Relaxed structures: SrMnRhGe2

The outermost plane of Mn on both faces of a (100) film of SrMnRhGe2 was replaced by Ti, Fe or Cu. The film has 20 atoms in its cell. They relaxed, at the in-plane lattice that an earlier step gave it.

A (100) film of SrMnRhGe2, about 8 Å thick, spin-polarized, relaxed in PBEsol:
20
Lattice="10.8404 0 0 0 4.1076 0 0 0 19.1611" pbc="T T F"
Ge 9.381 2.054 6.33
Ge 1.32 2.054 6.361
Sr 5.643 2.054 6.494
Mn 2.556 0 6.71
Rh 8.213 0 6.807
Sr 10.784 0 8.434
Rh 2.738 2.054 8.454
Ge 4.119 0 8.574
Mn 8.112 2.054 8.612
Ge 6.757 0 8.718
Ge 1.336 2.054 10.443
Mn 2.691 0 10.549
Ge 9.539 2.054 10.587
Rh 8.158 0 10.707
Sr 5.363 2.054 10.727
Rh 2.792 2.054 12.354
Mn 7.976 2.054 12.451
Sr 0.223 0 12.667
Ge 3.961 0 12.831
Ge 6.741 0 12.8

A (100) film of SrMnRhGe2, about 8 Å thick, spin-polarized, relaxed in r2SCAN:
20
Lattice="10.8404 0 0 0 4.1076 0 0 0 19.1611" pbc="T T F"
Ge 9.348 2.054 6.206
Ge 1.288 2.054 6.294
Sr 5.678 2.054 6.348
Mn 2.603 0 6.498
Rh 8.217 0 6.752
Sr 10.808 0 8.411
Rh 2.697 2.054 8.433
Ge 4.12 0 8.455
Mn 8.139 2.054 8.614
Ge 6.723 0 8.678
Mn 2.719 0 10.548
Ge 1.303 2.054 10.483
Rh 8.118 0 10.728
Ge 9.54 2.054 10.706
Sr 5.388 2.054 10.751
Rh 2.797 2.054 12.409
Mn 8.023 2.054 12.664
Sr 0.258 0 12.813
Ge 6.708 0 12.867
Ge 3.928 0 12.955

A (100) film of SrMnRhGe2, about 8 Å thick, with Ti for the outermost Mn, spin-polarized, relaxed in PBEsol:
20
Lattice="10.8404 0 0 0 4.1076 0 0 0 19.5007" pbc="T T F"
Ge 1.134 2.054 6.444
Ge 9.338 2.054 6.499
Sr 5.746 2.054 6.624
Ti 2.608 0 6.747
Rh 8.2 0 7.03
Rh 2.721 2.054 8.472
Sr 10.766 0 8.599
Ge 4.196 0 8.72
Mn 8.13 2.054 8.836
Ge 6.784 0 8.976
Ge 1.364 2.054 10.525
Mn 2.71 0 10.665
Ge 9.616 2.054 10.781
Sr 5.346 2.054 10.902
Rh 8.141 0 11.029
Rh 2.78 2.054 12.471
Ti 8.028 2.054 12.753
Sr 0.326 0 12.876
Ge 3.918 0 13.002
Ge 6.554 0 13.056

A (100) film of SrMnRhGe2, about 8 Å thick, with Ti for the outermost Mn, spin-polarized, relaxed in r2SCAN (doubtful):
20
Lattice="10.8404 0 0 0 4.1076 0 0 0 19.5007" pbc="T T F"
Ge 1.138 2.054 6.391
Ge 9.329 2.054 6.383
Sr 5.728 2.054 6.502
Ti 2.631 0 6.632
Rh 8.207 0 6.975
Rh 2.691 2.054 8.474
Ge 4.199 0 8.636
Sr 10.786 0 8.565
Mn 8.158 2.054 8.826
Ge 6.755 0 8.931
Ge 1.335 2.054 10.57
Mn 2.738 0 10.675
Sr 5.366 2.054 10.935
Ge 9.619 2.054 10.864
Rh 8.112 0 11.026
Rh 2.787 2.054 12.526
Ti 8.051 2.054 12.868
Sr 0.308 0 12.999
Ge 3.909 0 13.118
Ge 6.558 0 13.11

A (100) film of SrMnRhGe2, about 8 Å thick, with Fe for the outermost Mn, spin-polarized, relaxed in PBEsol:
20
Lattice="10.8404 0 0 0 4.1076 0 0 0 19.5007" pbc="T T F"
Ge 9.376 2.054 6.477
Ge 1.555 2.054 6.556
Sr 5.404 2.054 6.627
Rh 8.186 0 6.913
Fe 2.628 0 7.051
Sr 10.833 0 8.523
Rh 2.754 2.054 8.745
Mn 8.071 2.054 8.684
Ge 6.715 0 8.811
Ge 4.1 0 8.874
Ge 9.521 2.054 10.626
Ge 1.295 2.054 10.69
Mn 2.651 0 10.817
Rh 8.174 0 10.756
Sr 5.413 2.054 10.978
Fe 8.048 2.054 12.45
Rh 2.766 2.054 12.588
Ge 6.975 0 12.944
Sr 10.824 0 12.873
Ge 3.956 0 13.024

A (100) film of SrMnRhGe2, about 8 Å thick, with Fe for the outermost Mn, spin-polarized, relaxed in r2SCAN (doubtful):
20
Lattice="10.8404 0 0 0 4.1076 0 0 0 19.5007" pbc="T T F"
Ge 9.085 2.054 6.264
Ge 1.676 2.054 6.455
Sr 5.497 2.054 6.501
Fe 2.734 0 6.917
Rh 8.093 0 6.887
Sr 10.834 0 8.357
Rh 2.782 2.054 8.687
Mn 8.076 2.054 8.738
Ge 4.16 0 8.812
Ge 6.684 0 8.869
Ge 1.264 2.054 10.632
Ge 9.581 2.054 10.689
Mn 2.656 0 10.763
Rh 8.202 0 10.814
Sr 5.414 2.054 11.143
Rh 2.672 2.054 12.614
Fe 8.154 2.054 12.584
Sr 0.077 0 12.999
Ge 7.096 0 13.046
Ge 3.665 0 13.237

A (100) film of SrMnRhGe2, about 8 Å thick, with Cu for the outermost Mn, spin-polarized, relaxed in PBEsol:
20
Lattice="10.8404 0 0 0 4.1076 0 0 0 19.5007" pbc="T T F"
Ge 9.448 2.054 6.541
Ge 1.344 2.054 6.63
Sr 5.613 2.054 6.685
Cu 2.468 0 6.97
Rh 8.243 0 6.985
Sr 10.802 0 8.645
Ge 4.094 0 8.736
Rh 2.742 2.054 8.678
Ge 6.745 0 8.848
Mn 8.123 2.054 8.77
Mn 2.703 0 10.731
Ge 1.325 2.054 10.653
Rh 8.162 0 10.823
Ge 9.514 2.054 10.765
Sr 5.382 2.054 10.856
Rh 2.822 2.054 12.516
Cu 7.888 2.054 12.531
Sr 0.192 0 12.815
Ge 6.765 0 12.871
Ge 4.028 0 12.959

A (100) film of SrMnRhGe2, about 8 Å thick, with Cu for the outermost Mn, spin-polarized, relaxed in r2SCAN (doubtful):
20
Lattice="10.8404 0 0 0 4.1076 0 0 0 19.5007" pbc="T T F"
Ge 8.909 2.054 6.182
Ge 1.903 2.054 6.5
Sr 5.456 2.054 6.475
Cu 2.878 0 6.928
Rh 7.998 0 6.87
Sr 0.003 0 8.213
Mn 8.027 2.054 8.703
Rh 2.817 2.054 8.773
Ge 4.158 0 8.904
Ge 6.632 0 8.873
Ge 1.212 2.054 10.628
Ge 9.578 2.054 10.597
Rh 8.237 0 10.728
Mn 2.607 0 10.798
Sr 5.423 2.054 11.288
Rh 2.578 2.054 12.631
Cu 8.298 2.054 12.573
Sr 0.036 0 13.026
Ge 7.323 0 13.001
Ge 3.489 0 13.319
